Relaxed structures: SiO2

In SiO2 at 4 GPa, every Si atom was replaced by C, Ge or Sn. Each began in the structure of SiO2, and the atoms and the lattice relaxed at 4 GPa within its symmetry.

CO2 (P41212), at 4 GPa, relaxed in PBEsol (Quantum ESPRESSO):
{"group": "P4_12_12", "cell": {"a": 3.988, "c": 5.503}, "sites": [["C", "4a", 0.1839, 0.8161, 0.25], ["O", "8b", 0.1629, 0.2264, 0.7874]]}

GeO2 (P41212), at 4 GPa, relaxed in PBEsol (Quantum ESPRESSO) (doubtful):
{"group": "P4_12_12", "cell": {"a": 4.658, "c": 6.955}, "sites": [["Ge", "4a", 0.1527, 0.8473, 0.25], ["O", "8b", 0.2142, 0.2238, 0.7789]]}
